Relaxed structures: InGa4AlN6

One point defect at a time was put into InGa4AlN6: Ga interstitial; Li interstitial. The perfect cell has 36 atoms. Its lattice was held, and the atoms relaxed.

A neutral Ga interstitial in InGa4AlN6 (P3m1), 36-atom cell, spin-polarized, relaxed in PBE (VASP):
37
Lattice="4.8859 2.8209 0 4.8859 -2.8209 0 0 0 -16.003" pbc="T T T"
N 4.881 -0.876 -14.211
N 8.148 -0.876 -14.211
N 1.629 -0.875 -14.063
Ga 3.324 -1.858 -13.562
Ga 6.515 -1.731 -13.567
Ga 4.819 0.963 -13.562
N 6.515 -1.664 -11.652
N 3.382 -1.917 -11.64
N 4.761 0.904 -11.64
In 1.629 -0.894 -11.248
In 4.873 -0.903 -10.578
In 8.156 -0.903 -10.578
Ga 1.629 -0.419 -8.799
N 4.624 -0.93 -8.392
N 3.519 1.891 -8.392
N 6.515 0.803 -7.889
Al 6.515 -1.107 -7.733
Al 4.685 0.755 -7.599
Al 8.344 0.755 -7.599
N 6.515 -1.732 -5.896
N 3.338 -1.831 -5.74
N 4.805 0.99 -5.74
Ga 1.629 -0.863 -5.33
Ga 4.908 -0.878 -5.11
Ga 8.121 -0.878 -5.11
N 1.629 -0.849 -3.333
N 4.897 -0.865 -3.187
N 8.132 -0.865 -3.187
Ga 3.23 -1.785 -2.653
Ga 4.913 1.035 -2.653
Ga 6.515 -1.835 -2.625
N 3.236 -1.796 -0.705
N 6.515 -1.832 -0.686
N 4.907 1.025 -0.705
Ga 4.882 -0.867 -0.139
Ga 8.147 -0.867 -0.139
Ga 1.629 -0.871 -0.036

A neutral Li interstitial in InGa4AlN6 (P3m1), 36-atom cell, relaxed in PBE (VASP):
{"group": "P31m", "cell": {"a": 5.642, "c": 16.003}, "sites": [["Al", "3c", 0, 0.667, 0.5158], ["Ga", "3c", 0, 0.3316, 0.9942], ["Ga", "3c", 0, 0.3333, 0.6726], ["Ga", "3c", 0, 0.65, 0.156], ["Ga", "3c", 0, 0.6664, 0.8334], ["In", "3c", 0, 0.3494, 0.3441], ["Li", "1a", 0, 0, 0.2401], ["N", "3c", 0, 0.3251, 0.118], ["N", "3c", 0, 0.3332, 0.7958], ["N", "3c", 0, 0.3338, 0.4823], ["N", "3c", 0, 0.6657, 0.9568], ["N", "3c", 0, 0.6668, 0.6341], ["N", "3c", 0, 0.6784, 0.279]]}
